Relaxed structures: In2AlGaSe4

In In2AlGaSe4, every Se atom was replaced by S or Te. Each began in the structure of In2AlGaSe4, and the atoms and the lattice relaxed within its symmetry.

In2AlGaSe4 (I-42m), relaxed in r2SCAN+SOC (our DFT code):
{"group": "I-42m", "cell": {"a": 8.242, "c": 6.06}, "sites": [["Al", "2b", 0, 0, 0.5], ["Ga", "2a", 0, 0, 0], ["In", "4d", 0, 0.5, 0.25], ["Se", "8i", 0.1601, 0.1601, 0.7475]]}

In2AlGaSe4 (I-42m), relaxed in HISS (our DFT code):
{"group": "I-42m", "cell": {"a": 8.215, "c": 6.003}, "sites": [["Al", "2b", 0, 0, 0.5], ["Ga", "2a", 0, 0, 0], ["In", "4d", 0, 0.5, 0.25], ["Se", "8i", 0.1596, 0.1596, 0.7478]]}

In2AlGaSe4 (I-42m), relaxed in WC (SIESTA):
{"group": "I-42m", "cell": {"a": 8.168, "c": 6.059}, "sites": [["Al", "2b", 0, 0, 0.5], ["Ga", "2a", 0, 0, 0], ["In", "4d", 0, 0.5, 0.25], ["Se", "8i", 0.1646, 0.1646, 0.747]]}

In2AlGaS4 (I-42m), relaxed in r2SCAN (our DFT code):
{"group": "I-42m", "cell": {"a": 7.9, "c": 5.868}, "sites": [["Al", "2b", 0, 0, 0.5], ["Ga", "2a", 0, 0, 0], ["In", "4d", 0, 0.5, 0.25], ["S", "8i", 0.1551, 0.1551, 0.7469]]}

In2AlGaS4 (I-42m), relaxed in PBEsol (our DFT code):
{"group": "I-42m", "cell": {"a": 7.783, "c": 5.852}, "sites": [["Al", "2b", 0, 0, 0.5], ["Ga", "2a", 0, 0, 0], ["In", "4d", 0, 0.5, 0.25], ["S", "8i", 0.1582, 0.1582, 0.7472]]}

In2AlGaS4 (I-42m), relaxed in r2SCAN+SOC (our DFT code):
{"group": "I-42m", "cell": {"a": 7.898, "c": 5.866}, "sites": [["Al", "2b", 0, 0, 0.5], ["Ga", "2a", 0, 0, 0], ["In", "4d", 0, 0.5, 0.25], ["S", "8i", 0.1552, 0.1552, 0.7469]]}

In2AlGaS4 (I-42m), relaxed in HSE06 (our DFT code):
{"group": "I-42m", "cell": {"a": 7.921, "c": 5.87}, "sites": [["Al", "2b", 0, 0, 0.5], ["Ga", "2a", 0, 0, 0], ["In", "4d", 0, 0.5, 0.25], ["S", "8i", 0.1545, 0.1545, 0.7465]]}

In2AlGaTe4 (I-42m), unstable to distortion according to a learned potential, relaxed in r2SCAN (our DFT code):
{"group": "I-42m", "cell": {"a": 8.802, "c": 6.448}, "sites": [["Al", "2b", 0, 0, 0.5], ["Ga", "2a", 0, 0, 0], ["In", "4d", 0, 0.5, 0.25], ["Te", "8i", 0.1667, 0.1667, 0.749]]}

In2AlGaTe4 (I-42m), unstable to distortion according to a learned potential, relaxed in PBEsol (our DFT code):
{"group": "I-42m", "cell": {"a": 8.609, "c": 6.364}, "sites": [["Al", "2b", 0, 0, 0.5], ["Ga", "2a", 0, 0, 0], ["In", "4d", 0, 0.5, 0.25], ["Te", "8i", 0.1722, 0.1722, 0.7488]]}

In2AlGaTe4 (I-42m), unstable to distortion according to a learned potential, relaxed in r2SCAN+SOC (our DFT code):
{"group": "I-42m", "cell": {"a": 8.802, "c": 6.45}, "sites": [["Al", "2b", 0, 0, 0.5], ["Ga", "2a", 0, 0, 0], ["In", "4d", 0, 0.5, 0.25], ["Te", "8i", 0.1668, 0.1668, 0.7488]]}

In2AlGaTe4 (I-42m), unstable to distortion according to a learned potential, relaxed in HISS (our DFT code):
{"group": "I-42m", "cell": {"a": 8.756, "c": 6.4}, "sites": [["Al", "2b", 0, 0, 0.5], ["Ga", "2a", 0, 0, 0], ["In", "4d", 0, 0.5, 0.25], ["Te", "8i", 0.1662, 0.1662, 0.7493]]}

In2AlGaTe4 (I-42m), unstable to distortion according to a learned potential, relaxed in HSE06 (our DFT code):
{"group": "I-42m", "cell": {"a": 8.793, "c": 6.428}, "sites": [["Al", "2b", 0, 0, 0.5], ["Ga", "2a", 0, 0, 0], ["In", "4d", 0, 0.5, 0.25], ["Te", "8i", 0.1668, 0.1668, 0.7486]]}

In2AlGaTe4 (I-42m), unstable to distortion according to a learned potential, relaxed in WC (SIESTA):
{"group": "I-42m", "cell": {"a": 8.649, "c": 6.396}, "sites": [["Al", "2b", 0, 0, 0.5], ["Ga", "2a", 0, 0, 0], ["In", "4d", 0, 0.5, 0.25], ["Te", "8i", 0.1729, 0.1729, 0.7478]]}

In2AlGaS4 (I-42m), held on the lattice of In2AlGaSe4, relaxed in r2SCAN (our DFT code):
{"group": "I-42m", "cell": {"a": 8.243, "c": 6.063}, "sites": [["Al", "2b", 0, 0, 0.5], ["Ga", "2a", 0, 0, 0], ["In", "4d", 0, 0.5, 0.25], ["S", "8i", 0.1478, 0.1478, 0.7471]]}

In2AlGaS4 (I-42m), held on the lattice of In2AlGaSe4, relaxed in PBEsol (our DFT code):
{"group": "I-42m", "cell": {"a": 8.115, "c": 6.026}, "sites": [["Al", "2b", 0, 0, 0.5], ["Ga", "2a", 0, 0, 0], ["In", "4d", 0, 0.5, 0.25], ["S", "8i", 0.151, 0.151, 0.7475]]}

In2AlGaS4 (I-42m), held on the lattice of In2AlGaSe4, relaxed in r2SCAN+SOC (our DFT code):
{"group": "I-42m", "cell": {"a": 8.242, "c": 6.06}, "sites": [["Al", "2b", 0, 0, 0.5], ["Ga", "2a", 0, 0, 0], ["In", "4d", 0, 0.5, 0.25], ["S", "8i", 0.1479, 0.1479, 0.7471]]}

In2AlGaS4 (I-42m), held on the lattice of In2AlGaSe4, relaxed in HSE06 (our DFT code):
{"group": "I-42m", "cell": {"a": 8.26, "c": 6.058}, "sites": [["Al", "2b", 0, 0, 0.5], ["Ga", "2a", 0, 0, 0], ["In", "4d", 0, 0.5, 0.25], ["S", "8i", 0.1472, 0.1472, 0.7468]]}
